Crystal record: Ta3CoGa2C (Fd-3m)

The starting structure is that of Ta3CoAl2C (Fd-3m), with Al replaced by Ga.

VASP relaxed the atoms and the lattice in PBE, with PBE PAW potentials (C, Co, Ga_d, Ta_pv), a 520 eV cutoff, Gaussian smearing of 0.1 eV and 4×4×4 k-points along the computed cell's own vectors. The spins are collinear and spin–orbit coupling is left out, so no moment has an orbital part. An atom's moment is the part within a sphere round it, so the atoms' moments needn't add up to the cell's.

Computing times, on virtual CPUs of a shared server
Method | k-points | Work | Runs | Total CPU time
PBE (VASP) | 4×4×4 | 1 cell of 28 atoms, relaxed | 5 | 5 h
A total includes any relaxation, mostly from another method's geometry, and further runs for band edges, spin states, other properties or references, whose cells and meshes can differ.

The PBE formation energy is against the pure elements, each relaxed by the same method, and has no fitted corrections. In a test on known compounds, such values lay typically 0.05 eV per atom from measured enthalpies, and over 0.18 in one case of ten. It doesn't show whether the crystal is stable against other compounds.

The crystal is cubic (Fd-3m). Its 28-atom cell in extended XYZ format, in Å:
28
Lattice="0 5.7934 5.7934 5.7934 0 5.7934 5.7934 5.7934 0" pbc="T T T"
C 1.448 1.448 1.448
C 1.448 4.345 4.345
C 4.345 1.448 4.345
C 4.345 4.345 1.448
Co 7.242 7.242 7.242
Co 7.242 4.345 4.345
Co 4.345 7.242 4.345
Co 4.345 4.345 7.242
Ga 4.828 4.828 4.828
Ga 9.656 7.724 7.724
Ga 7.724 9.656 7.724
Ga 7.724 7.724 9.656
Ga 6.759 4.828 6.759
Ga 6.759 6.759 4.828
Ga 4.828 6.759 6.759
Ga 9.656 9.656 9.656
Ta 2.897 0.699 2.897
Ta 2.197 5.793 5.793
Ta 9.39 5.793 5.793
Ta 5.793 9.39 5.793
Ta 5.793 5.793 2.197
Ta 5.793 5.793 9.39
Ta 2.897 2.897 0.699
Ta 0.699 2.897 2.897
Ta 5.094 2.897 2.897
Ta 2.897 2.897 5.094
Ta 5.793 2.197 5.793
Ta 2.897 5.094 2.897

Spin moments in μB, in the same order of atoms:
PBE: 0.00 0.00 0.00 0.00 0.00 0.00 0.00 0.00 0.00 0.00 0.00 0.00 0.00 0.00 0.00 0.00 0.00 0.00 0.00 0.00 0.00 0.00 0.00 0.00 0.00 0.00 0.00 0.00

Property | Method and value
Net spin moment of the 28-atom cell | PBE gives 0.00 μB
Formation energy | PBE gives −0.501 eV/atom
Volume | PBE gives 13.89 Å³ per atom

In PBE the state given has no atom with a moment of 0.1 μB or more, and no gap or one of under 0.1 eV. Its spins started with sizes of 2.5 μB on Co. The crystal was first relaxed from a start with parallel spins, and two other patterns of signs were then tried at that geometry. Both ended with much the same moments as the first. An order that wasn't tried may lie lower. The relaxation kept the symmetry of the atoms and their starting spins. Any distortions of under 0.02 Å were then averaged out.